HfGeSi2O8 (P1)

This crystal was derived from SnSiO4 (I-4m2; itself made from SnO2 by substitution) by replacing Sn by Hf, then replacing 50% of the Hf by Ge in an ordered pattern, then rearranging the Si and Hf atoms into a pattern of space group P1.

Method
VASP relaxed the cell in r2SCAN, with PBE PAW potentials (O, Si, Ge_d, Hf_pv), a 520 eV cutoff, Gaussian smearing of 0.02 eV. That geometry also served for the hybrid HSE06@PBE (GPAW).

Computing times, on virtual CPUs of a shared server
Method | k-points | One run
r2SCAN (VASP) | 4×4×3 | not given
r2SCAN (GPAW) | 4×4×3 | 14 min on 8 CPUs
LAK (VASP) | 4×4×3 | not given
HSE06@PBE (GPAW) | 3×3×2 | 2.4 min on 8 CPUs
One run is the wall time to compute the 24-atom cell from scratch, at fixed geometry with those k-points, plus any analysis of its bands, orbitals and charges, which differs between methods.

An atom moved by 1.2 Å as the cell relaxed, so its bonds may not be those that it was built with. The cell's proportions changed by 22% as it relaxed.

Properties
Property | r2SCAN | HSE06@PBE
Band gap (eV) | 4.55 | 5.98
Formation energy (eV/atom) | −2.825 | n/a
Volume per atom (Å³) | 9.93 | n/a
Harmonic-mean electron mass (m_e) | 1.985 | n/a

In r2SCAN the gap is indirect; the valence edge is mainly O p; the conduction edge is mainly Hf d.

Stability
At 0 K, the machine-learned potential MACE-MPA-0 finds no imaginary vibration at the zone centre.

Structure
The crystal is triclinic (P1). Its primitive cell in POSCAR format:
HfGeSi2O8
1.0
3.5181 3.3997 0.3351
3.6721 -3.5533 0.3623
-0.8886 0.0341 -9.6254
O Si Hf Ge
16 4 2 2
Direct
0.9777 0.4581 0.7132
0.5312 0.6049 0.1731
0.4466 0.9653 0.7224
0.1151 0.0441 0.1709
0.6284 0.1903 0.5686
0.291 0.2833 0.0177
0.217 0.6606 0.5744
0.7849 0.7914 0.0323
0.9749 0.9642 0.7999
0.6303 0.1909 0.306
0.4921 0.5 0.8072
0.0856 0.5242 0.3073
0.7781 0.2735 0.9628
0.1407 0.0578 0.4468
0.2618 0.7647 0.947
0.6427 0.7264 0.4499
0.024 0.0139 0.9888
0.4127 0.9166 0.5387
0.5302 0.542 0.9916
0.2224 0.7134 0.7585
0.9049 0.4047 0.4882
0.8466 0.8474 0.2611
0.7272 0.2296 0.7614
0.334 0.3329 0.2121